Crystal record: Mg6CdZnTe8 (P4/mmm)

Mg6CdZnTe8 was built from Mg6CdZnS8 (P4/mmm; itself made from Mg3ZnO4 by substitution) by replacing S by Te.

The geometry is from r2SCAN (our DFT code, 500 eV cutoff) under symmetry constraints. Values from PBEsol (our DFT code) and the machine-learned potential MACE-MPA-0 follow a separate relaxation.

Computing times, on virtual CPUs of a shared AMD EPYC server
Method | k-points | One run
r2SCAN (our DFT code) | 6×6×3 | 71 s on 2 CPUs
r2SCAN (VASP) | 6×6×3 | not given
PBEsol (our DFT code) | 6×6×3 | 98 s on 1 CPU
r2SCAN+D4 (our DFT code) | 6×6×3 | 63 s on 2 CPUs
TASK (VASP) | 6×6×3 | not given
HSE06 (our DFT code) | 6×6×3 | 73 s on 12 CPUs
MACE-MPA-0 | n/a | under 1 s on 1 CPU
One run is the wall time to compute the 16-atom cell from scratch, at fixed geometry with those k-points, plus any analysis of its bands, orbitals and charges, which differs between methods.

A machine-learned potential finds that this structure, once disturbed, distorts and gains at least 5 meV per atom. The density of states is a broadened average over interpolated bands, and can be 20% or more from the value at the Fermi level itself.

{"space_group": "P4/mmm (No. 123)", "abc_angstrom": [5.952, 5.952, 11.868], "angles": [90, 90, 90], "sites": [["Mg", "1c", 0.5, 0.5, 0], ["Mg", "4i", 0, 0.5, 0.2474], ["Mg", "1d", 0.5, 0.5, 0.5], ["Te", "2g", 0, 0, 0.2393], ["Te", "2h", 0.5, 0.5, 0.2511], ["Te", "2f", 0, 0.5, 0], ["Te", "2e", 0, 0.5, 0.5], ["Zn", "1a", 0, 0, 0], ["Cd", "1b", 0, 0, 0.5]]}

Formation energy (eV/atom): r2SCAN gives −0.808, PBEsol gives −0.661, MACE-MPA-0 gives −0.673
Volume per atom (Å³): r2SCAN gives 26.28, PBEsol gives 25.59, MACE-MPA-0 gives 26.89
Bulk modulus (GPa): MACE-MPA-0 gives 43
Density of states within 0.4 eV of E_F (states/eV per atom): r2SCAN gives 0.24, PBEsol gives 0.29

It has no band gap in r2SCAN, and the states at the Fermi level are mainly Te p. It has none in HSE06 either. With 8×8×4 k-points in place of 6×6×3, r2SCAN gives a density of states within 0.4 eV of E_F of 0.27 states/eV per atom.

At 0 K, PBEsol finds it unstable, with imaginary vibration at the zone centre (down to 43i cm⁻¹).